Relaxed structures: B6P

In B6P, every P atom was replaced by O or As. Each began in the structure of B6P, and the atoms and the lattice relaxed within its symmetry.

B6P (R-3m), relaxed in WC (ABINIT):
{"group": "R-3m", "cell": {"a": 5.973, "c": 11.791}, "sites": [["B", "18h", 0.0225, 0.5113, 0.6951], ["B", "18h", 0.1044, 0.2088, 0.8824], ["P", "6c", 0, 0, 0.4049]]}

B6As (R-3m), relaxed in WC (ABINIT):
{"group": "R-3m", "cell": {"a": 6.125, "c": 11.848}, "sites": [["As", "6c", 0, 0, 0.3991], ["B", "18h", 0.0328, 0.5164, 0.6946], ["B", "18h", 0.1031, 0.2062, 0.8813]]}

B6As (R-3m), relaxed in LDA (CP2K):
{"group": "R-3m", "cell": {"a": 6.073, "c": 11.752}, "sites": [["As", "6c", 0, 0, 0.399], ["B", "18h", 0.033, 0.5165, 0.6946], ["B", "18h", 0.1029, 0.2059, 0.8816]]}
